Relaxed structures: BaHf2O5

A uniaxial stress strained BaHf2O5 along [010]. Positive strain is tensile. The atoms and the rest of the lattice relaxed, so that the only stress is the imposed one.

BaHf2O5 (C2/m), +0.75% uniaxial strain along [010], relaxed in PBEsol (VASP):
{"group": "C2/m", "cell": {"a": 18.093, "b": 4.11, "c": 9.713, "beta": 102.43}, "sites": [["Ba", "2d", 0, 0.5, 0.5], ["Ba", "4i", 0.1471, 0.5, 0.9976], ["Hf", "4i", 0.0389, 0, 0.2094], ["Hf", "4i", 0.1576, 0, 0.6801], ["Hf", "4i", 0.2096, 0, 0.3703], ["O", "2a", 0, 0, 0], ["O", "4i", 0.0378, 0.5, 0.2217], ["O", "4i", 0.0505, 0, 0.691], ["O", "4i", 0.1132, 0, 0.4385], ["O", "4i", 0.1503, 0, 0.1793], ["O", "4i", 0.1754, 0.5, 0.66], ["O", "4i", 0.2035, 0, 0.8778], ["O", "4i", 0.237, 0.5, 0.3992]]}

BaHf2O5 (C2/m), +1.5% uniaxial strain along [010], relaxed in PBEsol (VASP):
{"group": "C2/m", "cell": {"a": 18.055, "b": 4.141, "c": 9.685, "beta": 102.39}, "sites": [["Ba", "2d", 0, 0.5, 0.5], ["Ba", "4i", 0.1469, 0.5, 0.9976], ["Hf", "4i", 0.0393, 0, 0.2097], ["Hf", "4i", 0.1573, 0, 0.6797], ["Hf", "4i", 0.2105, 0, 0.3699], ["O", "2a", 0, 0, 0], ["O", "4i", 0.0382, 0.5, 0.2207], ["O", "4i", 0.0499, 0, 0.6898], ["O", "4i", 0.1136, 0, 0.438], ["O", "4i", 0.1508, 0, 0.1788], ["O", "4i", 0.1745, 0.5, 0.6603], ["O", "4i", 0.2031, 0, 0.8778], ["O", "4i", 0.237, 0.5, 0.3988]]}

BaHf2O5 (C2/m), +2.25% uniaxial strain along [010], relaxed in PBEsol (VASP) (doubtful):
{"group": "C2/m", "cell": {"a": 18.02, "b": 4.171, "c": 9.657, "beta": 102.33}, "sites": [["Ba", "2d", 0, 0.5, 0.5], ["Ba", "4i", 0.1469, 0.5, 0.9976], ["Hf", "4i", 0.0397, 0, 0.21], ["Hf", "4i", 0.1571, 0, 0.6794], ["Hf", "4i", 0.2112, 0, 0.3697], ["O", "2a", 0, 0, 0], ["O", "4i", 0.0385, 0.5, 0.22], ["O", "4i", 0.0493, 0, 0.6888], ["O", "4i", 0.1141, 0, 0.438], ["O", "4i", 0.1513, 0, 0.1784], ["O", "4i", 0.1738, 0.5, 0.6607], ["O", "4i", 0.2028, 0, 0.878], ["O", "4i", 0.237, 0.5, 0.3984]]}

BaHf2O5 (C2/m), +2.25% uniaxial strain along [010], other dimensions held, relaxed in PBEsol (VASP):
{"group": "C2/m", "cell": {"a": 18.135, "b": 4.171, "c": 9.743, "beta": 102.47}, "sites": [["Ba", "2d", 0, 0.5, 0.5], ["Ba", "4i", 0.1478, 0.5, 0.9996], ["Hf", "4i", 0.039, 0, 0.2095], ["Hf", "4i", 0.1572, 0, 0.6795], ["Hf", "4i", 0.2106, 0, 0.3707], ["O", "2a", 0, 0, 0], ["O", "4i", 0.0378, 0.5, 0.2201], ["O", "4i", 0.0498, 0, 0.6893], ["O", "4i", 0.1141, 0, 0.4383], ["O", "4i", 0.1505, 0, 0.1805], ["O", "4i", 0.1749, 0.5, 0.6606], ["O", "4i", 0.2023, 0, 0.8771], ["O", "4i", 0.2373, 0.5, 0.3988]]}
